Relaxed structures: GaSn11

In GaSn11, every Sn atom was replaced by Si, Ge or Sb. Each began in the structure of GaSn11, and the atoms and the lattice relaxed within its symmetry.

GaSn11 (Cm), relaxed in LDA (CP2K):
{"group": "Cm", "cell": {"a": 17.802, "b": 5.615, "c": 6.182, "beta": 99.93}, "sites": [["Ga", "2a", 0.0003, 0.5, 0.3731], ["Sn", "2a", 0.0034, 0, 0.0285], ["Sn", "2a", 0.157, 0.5, 0.3497], ["Sn", "2a", 0.1641, 0, 0.6822], ["Sn", "2a", 0.1671, 0.5, 0.8557], ["Sn", "2a", 0.1731, 0, 0.185], ["Sn", "2a", 0.3281, 0.5, 0.5125], ["Sn", "2a", 0.3321, 0, 0.6868], ["Sn", "2a", 0.335, 0.5, 0.016], ["Sn", "2a", 0.3434, 0, 0.1939], ["Sn", "2a", 0.4968, 0.5, 0.5126], ["Sn", "2a", 0.4997, 0, 0.8539]]}

GaSi11 (Cm), relaxed in LDA (CP2K):
{"group": "Cm", "cell": {"a": 14.466, "b": 4.831, "c": 5.228, "beta": 100.36}, "sites": [["Ga", "2a", 0.4988, 0, 0.6217], ["Si", "2a", 0.0005, 0, 0.4933], ["Si", "2a", 0.0012, 0.5, 0.1165], ["Si", "2a", 0.1644, 0.5, 0.3517], ["Si", "2a", 0.1658, 0, 0.4405], ["Si", "2a", 0.1667, 0, 0.9526], ["Si", "2a", 0.1741, 0.5, 0.8502], ["Si", "2a", 0.3262, 0, 0.6815], ["Si", "2a", 0.3313, 0.5, 0.2831], ["Si", "2a", 0.3353, 0, 0.1818], ["Si", "2a", 0.3361, 0.5, 0.7769], ["Si", "2a", 0.4996, 0.5, 0.0002]]}

GaGe11 (Cm), relaxed in LDA (CP2K):
{"group": "Cm", "cell": {"a": 15.762, "b": 5.014, "c": 5.53, "beta": 100.05}, "sites": [["Ga", "2a", 0.0003, 0.5, 0.368], ["Ge", "2a", 0.0004, 0, 0.0226], ["Ge", "2a", 0.1651, 0.5, 0.8419], ["Ge", "2a", 0.1657, 0, 0.694], ["Ge", "2a", 0.1661, 0.5, 0.3442], ["Ge", "2a", 0.1689, 0, 0.193], ["Ge", "2a", 0.332, 0.5, 0.5299], ["Ge", "2a", 0.3335, 0.5, 0.0246], ["Ge", "2a", 0.334, 0, 0.6753], ["Ge", "2a", 0.3346, 0, 0.1773], ["Ge", "2a", 0.4994, 0.5, 0.5127], ["Ge", "2a", 0.4999, 0, 0.8666]]}

GaSb11 (Cm), unstable to distortion according to a learned potential, relaxed in LDA (CP2K):
{"group": "Cm", "cell": {"a": 18.386, "b": 6.004, "c": 6.198, "beta": 93.57}, "sites": [["Ga", "2a", 0.0028, 0.5, 0.5398], ["Sb", "2a", 0.0051, 0, 0.0439], ["Sb", "2a", 0.1543, 0.5, 0.581], ["Sb", "2a", 0.1623, 0, 0.078], ["Sb", "2a", 0.1701, 0.5, 0.0395], ["Sb", "2a", 0.175, 0, 0.5407], ["Sb", "2a", 0.3278, 0.5, 0.0832], ["Sb", "2a", 0.3358, 0, 0.5809], ["Sb", "2a", 0.3361, 0.5, 0.5465], ["Sb", "2a", 0.3408, 0, 0.0439], ["Sb", "2a", 0.4938, 0.5, 0.5799], ["Sb", "2a", 0.4962, 0, 0.0927]]}
